Relaxed structures: CrFe2Ru

Superlattices of CrFe2Ru and CrCo2Ru were built with (001) interfaces. Each has n planes of Fe and then n of Co, and n was varied. Each stands free: its atoms and lattice relaxed, so the two kinds of layer share one in-plane lattice. The two pure crystals are given unstrained, in the same structure.

CrFe2Ru (I-4m2), spin-polarized, relaxed in r2SCAN (doubtful):
{"group": "I-4m2", "cell": {"a": 3.668, "c": 7.684}, "sites": [["Cr", "2a", 0, 0, 0], ["Fe", "2b", 0, 0, 0.5], ["Fe", "2d", 0, 0.5, 0.75], ["Ru", "2c", 0, 0.5, 0.25]]}

CrFeCoRu (I-4m2), 1 + 1 superlattice, spin-polarized, relaxed in r2SCAN (doubtful):
{"group": "I-4m2", "cell": {"a": 3.729, "c": 7.23}, "sites": [["Co", "2b", 0, 0, 0.5], ["Cr", "2a", 0, 0, 0], ["Fe", "2c", 0, 0.5, 0.25], ["Ru", "2d", 0, 0.5, 0.75]]}

CrFeCoRu (Pmm2), 2 + 2 superlattice, spin-polarized, relaxed in r2SCAN (doubtful):
{"group": "Pmm2", "cell": {"a": 3.649, "b": 3.704, "c": 7.44}, "sites": [["Co", "1c", 0.5, 0, 0.2435], ["Co", "1d", 0.5, 0.5, 0.002], ["Cr", "1a", 0, 0, 0.0068], ["Cr", "1d", 0.5, 0.5, 0.4961], ["Fe", "1a", 0, 0, 0.4951], ["Fe", "1b", 0, 0.5, 0.7583], ["Ru", "1b", 0, 0.5, 0.2418], ["Ru", "1c", 0.5, 0, 0.7564]]}

CrFeCoRu (I-4m2), 3 + 3 superlattice, spin-polarized, relaxed in PBEsol (doubtful):
{"group": "I-4m2", "cell": {"a": 3.58, "c": 21.128}, "sites": [["Co", "2b", 0, 0, 0.5], ["Co", "4f", 0, 0.5, 0.5831], ["Cr", "2d", 0, 0.5, 0.75], ["Cr", "4f", 0, 0.5, 0.0821], ["Fe", "2c", 0, 0.5, 0.25], ["Fe", "4e", 0, 0, 0.1656], ["Ru", "2a", 0, 0, 0], ["Ru", "4e", 0, 0, 0.3335]]}

CrFeCoRu (I-4m2), 3 + 3 superlattice, spin-polarized, relaxed in r2SCAN (doubtful):
{"group": "I-4m2", "cell": {"a": 3.682, "c": 22.272}, "sites": [["Co", "2d", 0, 0.5, 0.75], ["Co", "4e", 0, 0, 0.169], ["Cr", "2a", 0, 0, 0], ["Cr", "4e", 0, 0, 0.3309], ["Fe", "2b", 0, 0, 0.5], ["Fe", "4f", 0, 0.5, 0.0876], ["Ru", "2c", 0, 0.5, 0.25], ["Ru", "4f", 0, 0.5, 0.5866]]}

CrFeCoRu (Pmm2), 4 + 4 superlattice, spin-polarized, relaxed in PBEsol (doubtful):
{"group": "Pmm2", "cell": {"a": 3.577, "b": 3.58, "c": 14.081}, "sites": [["Co", "1a", 0, 0, 0.2497], ["Co", "1b", 0, 0.5, 0.373], ["Co", "1c", 0.5, 0, 0.1256], ["Co", "1d", 0.5, 0.5, 0.001], ["Cr", "1a", 0, 0, 0.0022], ["Cr", "1a", 0, 0, 0.4982], ["Cr", "1d", 0.5, 0.5, 0.2495], ["Cr", "1d", 0.5, 0.5, 0.7499], ["Fe", "1a", 0, 0, 0.7505], ["Fe", "1b", 0, 0.5, 0.8774], ["Fe", "1c", 0.5, 0, 0.6246], ["Fe", "1d", 0.5, 0.5, 0.4985], ["Ru", "1b", 0, 0.5, 0.1262], ["Ru", "1b", 0, 0.5, 0.6244], ["Ru", "1c", 0.5, 0, 0.3736], ["Ru", "1c", 0.5, 0, 0.8757]]}

CrFeCoRu (Pmm2), 4 + 4 superlattice, spin-polarized, relaxed in r2SCAN (doubtful):
{"group": "Pmm2", "cell": {"a": 3.67, "b": 3.689, "c": 14.869}, "sites": [["Co", "1a", 0, 0, 0.2476], ["Co", "1b", 0, 0.5, 0.3681], ["Co", "1c", 0.5, 0, 0.1266], ["Co", "1d", 0.5, 0.5, 0.0048], ["Cr", "1a", 0, 0, 0.0053], ["Cr", "1a", 0, 0, 0.4949], ["Cr", "1d", 0.5, 0.5, 0.2498], ["Cr", "1d", 0.5, 0.5, 0.7515], ["Fe", "1a", 0, 0, 0.7527], ["Fe", "1b", 0, 0.5, 0.883], ["Fe", "1c", 0.5, 0, 0.6228], ["Fe", "1d", 0.5, 0.5, 0.4938], ["Ru", "1b", 0, 0.5, 0.126], ["Ru", "1b", 0, 0.5, 0.6235], ["Ru", "1c", 0.5, 0, 0.3681], ["Ru", "1c", 0.5, 0, 0.8816]]}

CrCo2Ru (I-4m2), relaxed in r2SCAN:
{"group": "I-4m2", "cell": {"a": 3.594, "c": 6.961}, "sites": [["Co", "2b", 0, 0, 0.5], ["Co", "2d", 0, 0.5, 0.75], ["Cr", "2a", 0, 0, 0], ["Ru", "2c", 0, 0.5, 0.25]]}
